Crystal record: MnFeCoSn (Pmmm)

This crystal was derived from MnCo2Sn (P4/mmm) by replacing 50% of the Co by Ru in an ordered pattern, then replacing Ru by Fe.

Method
Our DFT code relaxed the cell in PBEsol, with our DFT code's soft PAW datasets, plane waves to 420 eV, Gaussian smearing of 0.1 eV. A copy was also relaxed with the hybrid HSE06 (our DFT code) and OFR2 (VASP).

Computing times, on virtual CPUs of a shared AMD EPYC server
Method | k-points | One run
PBEsol (our DFT code) | 12×9×9 | 57 s on 1 CPU
OFR2 (VASP) | 12×9×9 | not given
r2SCAN (our DFT code) | 12×9×9 | 52 s on 1 CPU
HSE06 (our DFT code) | 10×7×7 | 41 s on 6 CPUs
RPA@PBEsol (VASP) | n/a | not given
PBEsol+DMFT (w2dynamics) | 14×12×12 | not given
One run is the wall time to compute the 4-atom cell from scratch, at fixed geometry with those k-points, plus any analysis of its bands, orbitals and charges, which differs between methods. The RPA's time for a cell covers about twenty starts of its program, on the primitive cell and several k-meshes, which count as one run. DMFT's k-points and times are for primitive cells, which can have fewer atoms, and one run covers its bands and all the iterations of its loop.

The cell's proportions changed by 28% as it relaxed. The formation energy's elemental references include antiferromagnetic fcc Mn. HSE06 tends to make a metal's bands too wide and its moments too large, so a GGA is often nearer to measurement. OFR2 is an orbital-free form of r2SCAN, made for metals, which takes the density's Laplacian in place of the kinetic energy density. Bulk MnFeCoSn was computed with parallel spins. At its relaxed geometry under PBEsol, the lower of two antiparallel starts ends about 30 meV per magnetic atom higher, and no other order was tried.

Structure
The crystal is orthorhombic (Pmmm). Its primitive cell in extended XYZ format, in Å:
4
Lattice="0 0 3.6026 3.7575 0 0 0 3.8873 0" pbc="T T T"
Mn 0 0 0
Co 0 1.944 1.801
Fe 1.879 0 1.801
Sn 1.879 1.944 0

Properties
Method | Formation energy (eV/atom) | Spin moment per atom (μB) | Volume per atom (Å³) | Bulk modulus (GPa)
PBEsol | 0.063 | 1.48 | 13.16 | 166
HSE06 | n/a | 2.19 | n/a | n/a
OFR2 | 0.037 | 1.60 | 13.38 | n/a

It has no band gap in PBEsol, and the states at the Fermi level are mainly Co d and Fe d. It has none in HSE06 either. The hybrid HISS in our DFT code has no result, as its electronic state failed the program's own checks. The machine-learned potential MACE-MPA-0 has no result, as it relaxes the crystal to another structure. Dynamical mean-field theory (PBEsol+DMFT in w2dynamics; U = 7.3 eV and J = 0.88 eV on Co d; U = 6.6 eV and J = 0.82 eV on Fe d; U = 6 eV and J = 0.76 eV on Mn d) describes the paramagnet at 600 K. Such results depend on U and J. The paramagnet is a bad metal, in which d electrons of Mn scatter too strongly to form quasiparticles, so it has no mass enhancement. It has unscreened d moments of up to 3.1 μB.

Experiment
A sample of this composition has been made, with a cell that fits F-43m (Gupta et al., 2023).

Stability
At 0 K, PBEsol finds no imaginary vibration at the zone centre. In PBEsol it is unstable against its elements. The RPA's numerical error is about 5 meV per atom in a crystal with a clear gap and 15 in one without (40 in a magnetic metal), or at times three times that, so it doesn't resolve smaller differences. Its formation energies count from magnetic elements whose own energies can be 0.1 to 0.2 eV per atom off. In RPA@PBEsol (VASP), at the PBEsol geometry and so with some strain energy, this crystal's formation energy from the elements is −0.004 eV/atom.